Relaxed structures: In3NSb2

Hydrostatic pressure was applied to In3NSb2. The atoms and the lattice relaxed at each pressure.

In3NSb2 (Immm), unstable to distortion according to a learned potential, relaxed in PBE+D3(BJ) (VASP):
{"group": "Immm", "cell": {"a": 3.26, "b": 5.388, "c": 15.4}, "sites": [["In", "2b", 0, 0.5, 0.5], ["In", "4j", 0, 0.5, 0.1046], ["N", "2c", 0, 0, 0.5], ["Sb", "4i", 0, 0, 0.1828]]}

In3NSb2 (Immm), unstable to distortion according to a learned potential, relaxed in r2SCAN+D4 (VASP):
{"group": "Immm", "cell": {"a": 3.256, "b": 5.345, "c": 16.008}, "sites": [["In", "2b", 0, 0.5, 0.5], ["In", "4j", 0, 0.5, 0.1001], ["N", "2c", 0, 0, 0.5], ["Sb", "4i", 0, 0, 0.1748]]}

In3NSb2 (Immm), unstable to distortion according to a learned potential, relaxed in LDA (SIESTA):
{"group": "Immm", "cell": {"a": 3.232, "b": 5.267, "c": 15.761}, "sites": [["In", "2b", 0, 0.5, 0.5], ["In", "4j", 0, 0.5, 0.1016], ["N", "2c", 0, 0, 0.5], ["Sb", "4i", 0, 0, 0.1796]]}

In3NSb2 (Immm), at 1.5 GPa, relaxed in PBE+D3(BJ) (VASP):
{"group": "Immm", "cell": {"a": 3.249, "b": 5.381, "c": 15.049}, "sites": [["In", "2b", 0, 0.5, 0.5], ["In", "4j", 0, 0.5, 0.1067], ["N", "2c", 0, 0, 0.5], ["Sb", "4i", 0, 0, 0.184]]}

In3NSb2 (Immm), at 1.5 GPa, relaxed in LDA (SIESTA):
{"group": "Immm", "cell": {"a": 3.214, "b": 5.291, "c": 15.313}, "sites": [["In", "2b", 0, 0.5, 0.5], ["In", "4j", 0, 0.5, 0.1044], ["N", "2c", 0, 0, 0.5], ["Sb", "4i", 0, 0, 0.1812]]}

In3NSb2 (Immm), at 3 GPa, relaxed in PBE+D3(BJ) (VASP):
{"group": "Immm", "cell": {"a": 3.245, "b": 5.36, "c": 14.77}, "sites": [["In", "2b", 0, 0.5, 0.5], ["In", "4j", 0, 0.5, 0.1082], ["N", "2c", 0, 0, 0.5], ["Sb", "4i", 0, 0, 0.185]]}

In3NSb2 (Immm), at 3 GPa, relaxed in LDA (SIESTA):
{"group": "Immm", "cell": {"a": 3.203, "b": 5.3, "c": 14.972}, "sites": [["In", "2b", 0, 0.5, 0.5], ["In", "4j", 0, 0.5, 0.1065], ["N", "2c", 0, 0, 0.5], ["Sb", "4i", 0, 0, 0.1823]]}

In3NSb2 (Immm), at 4.5 GPa, relaxed in PBE+D3(BJ) (VASP):
{"group": "Immm", "cell": {"a": 3.232, "b": 5.336, "c": 14.599}, "sites": [["In", "2b", 0, 0.5, 0.5], ["In", "4j", 0, 0.5, 0.1092], ["N", "2c", 0, 0, 0.5], ["Sb", "4i", 0, 0, 0.1857]]}

In3NSb2 (Immm), at 4.5 GPa, relaxed in r2SCAN+D4 (VASP):
{"group": "Immm", "cell": {"a": 3.244, "b": 5.382, "c": 14.581}, "sites": [["In", "2b", 0, 0.5, 0.5], ["In", "4j", 0, 0.5, 0.1088], ["N", "2c", 0, 0, 0.5], ["Sb", "4i", 0, 0, 0.1808]]}

In3NSb2 (Immm), at 4.5 GPa, relaxed in LDA (SIESTA):
{"group": "Immm", "cell": {"a": 3.201, "b": 5.299, "c": 14.654}, "sites": [["In", "2b", 0, 0.5, 0.5], ["In", "4j", 0, 0.5, 0.1084], ["N", "2c", 0, 0, 0.5], ["Sb", "4i", 0, 0, 0.1833]]}
